Monoclinic Rb2LiCo3F12 from first principles

The starting structure is that of Cs2LiV3F12 (R-3m), with V replaced by Co, and Cs replaced by Rb.

Method
VASP relaxed the atoms and the lattice in PBE+U, with PBE PAW potentials (Li_sv, F, Co, Rb_sv), a 520 eV cutoff, Gaussian smearing of 0.05 eV, U = 3.32 eV on Co d and 4×4×4 k-points along the computed cell's own vectors. r2SCAN was run once at that geometry, with no U, from the same starting spins. The spins are collinear and spin–orbit coupling is left out, so no moment has an orbital part. An atom's moment is the part within a sphere round it, so the atoms' moments needn't add up to the cell's. In a test, such moments on V to Ni lay typically 0.2 to 0.4 μB from measured ordered moments. In a test, a search of spin orders like the one below ended with antiparallel spins for three in four known antiferromagnets, and with parallel ones for seven in eight ferromagnets.

Computing times, on virtual CPUs of a shared Intel Xeon server
Method | k-points | Work | Runs | Total CPU time
PBE+U (VASP) | 4×4×4 | 1 cell of 18 atoms, relaxed | 12 | 5.5 h
r2SCAN (VASP) | 4×4×4 | 1 cell of 18 atoms, fixed geometry | 1 | 2.6 h
A total includes any relaxation, mostly from another method's geometry, and further runs for band edges, spin states, other properties or references, whose cells and meshes can differ.

The relaxed crystal lies within 0.1 Å of the higher symmetry R-3m. In a test of crystals so near a higher symmetry, about one in twenty had stopped over 1 meV per atom short of its minimum. The PBE+U formation energy is against the pure elements, each relaxed by the same method but with no U on Co. It includes the fitted corrections of Wang et al. (2021) that the Materials Project uses: −0.462 eV for each F and −1.638 eV for each Co. In a test on known compounds, such values lay typically 0.05 eV per atom from measured enthalpies, and over 0.18 in one case of ten. It doesn't show whether the crystal is stable against other compounds.

Results
Net spin moment of the 18-atom cell: PBE+U gives 4.00 μB, r2SCAN gives 4.00 μB
Formation energy: PBE+U gives −2.580 eV/atom
Volume: PBE+U gives 15.10 Å³ per atom

In PBE+U the state given has antiparallel spins that don't cancel, and a gap at the computed k-points. Its spins started with sizes of 4 μB on Co. The crystal was first relaxed from a start with parallel spins, and one other pattern of signs was then tried at that geometry. That lay 37 meV per atom of Co below the first state, so it was relaxed in its turn and is the one given. The first had parallel spins, with a net moment of 12.00 μB for this cell. An order that wasn't tried may lie lower. The same was done from low starting moments on Co, which ended 106 meV per atom higher, with no moment on Co. The relaxation kept the symmetry of the atoms and their starting spins. Any distortions of under 0.02 Å were then averaged out. The crystal started in the space group R-3m and ended in C2/m. That change may belong to this one state at 0 K, and need not be seen in a sample.

Structure
The crystal is monoclinic, C2/m (No. 12), with a = 12.264 Å, b = 7.380 Å, c = 7.160 Å, β = 123.0°. These and the sites are of the conventional cell, and the computed one has 18 atoms.

Element | Site | Position | Spin moment in PBE+U (μB) | Spin moment in r2SCAN (μB)
Li | 2a | 0, 0, 0 | 0.00 | 0.00
F | 8j | 0.1243, 0.1949, 0.6807 | 0.00 | 0.00
F | 8j | 0.1310, 0.2010, 0.0715 | 0.18 | 0.19
F | 4i | 0.0704, 0, 0.3313 | −0.17 | −0.18
F | 4i | 0.3228, 0, 0.0784 | 0.14 | 0.15
Co | 4e | 1/4, 1/4, 0 | 3.26 | 3.22
Co | 2c | 0, 0, 1/2 | −3.24 | −3.20
Rb | 4i | 0.3722, 0, 0.6257 | 0.00 | 0.00